Relaxed structures: Y2IrRh

In Y2IrRh, one Ir atom in 8 was replaced by Ni, Pd or Au. All runs used one cell of 32 atoms, in which the atoms and the lattice relaxed.

Y2IrRh (Fm-3m), relaxed in r2SCAN (our DFT code):
{"group": "Fm-3m", "cell": {"a": 6.831}, "sites": [["Ir", "4b", 0, 0, 0.5], ["Rh", "4a", 0, 0, 0], ["Y", "8c", 0.25, 0.25, 0.25]]}

Y2IrRh (Fm-3m), relaxed in PBEsol (our DFT code):
{"group": "Fm-3m", "cell": {"a": 6.768}, "sites": [["Ir", "4b", 0, 0, 0.5], ["Rh", "4a", 0, 0, 0], ["Y", "8c", 0.25, 0.25, 0.25]]}

Y2IrRh (Fm-3m), relaxed in vdW-DF2 (VASP):
{"group": "Fm-3m", "cell": {"a": 7.022}, "sites": [["Ir", "4b", 0, 0, 0.5], ["Rh", "4a", 0, 0, 0], ["Y", "8c", 0.25, 0.25, 0.25]]}

Y2IrRh (Fm-3m), relaxed in HSE06 (our DFT code):
{"group": "Fm-3m", "cell": {"a": 6.816}, "sites": [["Ir", "4b", 0, 0, 0.5], ["Rh", "4a", 0, 0, 0], ["Y", "8c", 0.25, 0.25, 0.25]]}

Ni substituting for Ir in Y2IrRh (Fm-3m), 1 in 8, relaxed in r2SCAN (our DFT code):
{"group": "Fm-3m", "cell": {"a": 13.654}, "sites": [["Ir", "4a", 0, 0, 0], ["Ir", "24d", 0, 0.25, 0.25], ["Ni", "4b", 0, 0, 0.5], ["Rh", "8c", 0.25, 0.25, 0.25], ["Rh", "24e", 0, 0, 0.2508], ["Y", "32f", 0.1249, 0.1249, 0.1249], ["Y", "32f", 0.1249, 0.1249, 0.3751]]}

Ni substituting for Ir in Y2IrRh (Fm-3m), 1 in 8, relaxed in PBEsol (our DFT code):
{"group": "Fm-3m", "cell": {"a": 13.527}, "sites": [["Ir", "4a", 0, 0, 0], ["Ir", "24d", 0, 0.25, 0.25], ["Ni", "4b", 0, 0, 0.5], ["Rh", "8c", 0.25, 0.25, 0.25], ["Rh", "24e", 0, 0, 0.2505], ["Y", "32f", 0.1248, 0.1248, 0.3752], ["Y", "32f", 0.125, 0.125, 0.125]]}

Ni substituting for Ir in Y2IrRh (Fm-3m), 1 in 8, relaxed in vdW-DF2 (VASP):
{"group": "Fm-3m", "cell": {"a": 14.035}, "sites": [["Ir", "4a", 0, 0, 0], ["Ir", "24d", 0, 0.25, 0.25], ["Ni", "4b", 0, 0, 0.5], ["Rh", "8c", 0.25, 0.25, 0.25], ["Rh", "24e", 0, 0, 0.2517], ["Y", "32f", 0.125, 0.125, 0.125], ["Y", "32f", 0.125, 0.125, 0.375]]}

Ni substituting for Ir in Y2IrRh (Fm-3m), 1 in 8, relaxed in HSE06 (our DFT code):
{"group": "Fm-3m", "cell": {"a": 13.626}, "sites": [["Ir", "4a", 0, 0, 0], ["Ir", "24d", 0, 0.25, 0.25], ["Ni", "4b", 0, 0, 0.5], ["Rh", "8c", 0.25, 0.25, 0.25], ["Rh", "24e", 0, 0, 0.2506], ["Y", "32f", 0.1248, 0.1248, 0.1248], ["Y", "32f", 0.125, 0.125, 0.375]]}

Pd substituting for Ir in Y2IrRh (Fm-3m), 1 in 8, relaxed in r2SCAN (our DFT code):
{"group": "Fm-3m", "cell": {"a": 13.682}, "sites": [["Ir", "4a", 0, 0, 0], ["Ir", "24d", 0, 0.25, 0.25], ["Pd", "4b", 0, 0, 0.5], ["Rh", "8c", 0.25, 0.25, 0.25], ["Rh", "24e", 0, 0, 0.2507], ["Y", "32f", 0.1246, 0.1246, 0.1246], ["Y", "32f", 0.1263, 0.1263, 0.3737]]}

Pd substituting for Ir in Y2IrRh (Fm-3m), 1 in 8, relaxed in PBEsol (our DFT code):
{"group": "Fm-3m", "cell": {"a": 13.555}, "sites": [["Ir", "4a", 0, 0, 0], ["Ir", "24d", 0, 0.25, 0.25], ["Pd", "4b", 0, 0, 0.5], ["Rh", "8c", 0.25, 0.25, 0.25], ["Rh", "24e", 0, 0, 0.2507], ["Y", "32f", 0.1246, 0.1246, 0.1246], ["Y", "32f", 0.1262, 0.1262, 0.3738]]}

Pd substituting for Ir in Y2IrRh (Fm-3m), 1 in 8, relaxed in vdW-DF2 (VASP):
{"group": "Fm-3m", "cell": {"a": 14.064}, "sites": [["Ir", "4a", 0, 0, 0], ["Ir", "24d", 0, 0.25, 0.25], ["Pd", "4b", 0, 0, 0.5], ["Rh", "8c", 0.25, 0.25, 0.25], ["Rh", "24e", 0, 0, 0.2513], ["Y", "32f", 0.1246, 0.1246, 0.1246], ["Y", "32f", 0.1265, 0.1265, 0.3735]]}

Pd substituting for Ir in Y2IrRh (Fm-3m), 1 in 8, relaxed in HSE06 (our DFT code):
{"group": "Fm-3m", "cell": {"a": 13.655}, "sites": [["Ir", "4a", 0, 0, 0], ["Ir", "24d", 0, 0.25, 0.25], ["Pd", "4b", 0, 0, 0.5], ["Rh", "8c", 0.25, 0.25, 0.25], ["Rh", "24e", 0, 0, 0.2505], ["Y", "32f", 0.1245, 0.1245, 0.1245], ["Y", "32f", 0.1264, 0.1264, 0.3736]]}

Au substituting for Ir in Y2IrRh (Fm-3m), 1 in 8, relaxed in r2SCAN (our DFT code):
{"group": "Fm-3m", "cell": {"a": 13.704}, "sites": [["Au", "4b", 0, 0, 0.5], ["Ir", "4a", 0, 0, 0], ["Ir", "24d", 0, 0.25, 0.25], ["Rh", "8c", 0.25, 0.25, 0.25], ["Rh", "24e", 0, 0, 0.2501], ["Y", "32f", 0.1244, 0.1244, 0.1244], ["Y", "32f", 0.1273, 0.1273, 0.3727]]}

Au substituting for Ir in Y2IrRh (Fm-3m), 1 in 8, relaxed in PBEsol (our DFT code):
{"group": "Fm-3m", "cell": {"a": 13.577}, "sites": [["Au", "4b", 0, 0, 0.5], ["Ir", "4a", 0, 0, 0], ["Ir", "24d", 0, 0.25, 0.25], ["Rh", "8c", 0.25, 0.25, 0.25], ["Rh", "24e", 0, 0, 0.2502], ["Y", "32f", 0.1245, 0.1245, 0.1245], ["Y", "32f", 0.1272, 0.1272, 0.3728]]}

Au substituting for Ir in Y2IrRh (Fm-3m), 1 in 8, relaxed in vdW-DF2 (VASP):
{"group": "Fm-3m", "cell": {"a": 14.088}, "sites": [["Au", "4b", 0, 0, 0.5], ["Ir", "4a", 0, 0, 0], ["Ir", "24d", 0, 0.25, 0.25], ["Rh", "8c", 0.25, 0.25, 0.25], ["Rh", "24e", 0, 0, 0.2505], ["Y", "32f", 0.1244, 0.1244, 0.1244], ["Y", "32f", 0.1276, 0.1276, 0.3724]]}

Au substituting for Ir in Y2IrRh (Fm-3m), 1 in 8, relaxed in HSE06 (our DFT code):
{"group": "Fm-3m", "cell": {"a": 13.677}, "sites": [["Au", "4b", 0, 0, 0.5], ["Ir", "4a", 0, 0, 0], ["Ir", "24d", 0, 0.25, 0.25], ["Rh", "8c", 0.25, 0.25, 0.25], ["Rh", "24e", 0, 0, 0.2499], ["Y", "32f", 0.1244, 0.1244, 0.1244], ["Y", "32f", 0.1274, 0.1274, 0.3726]]}
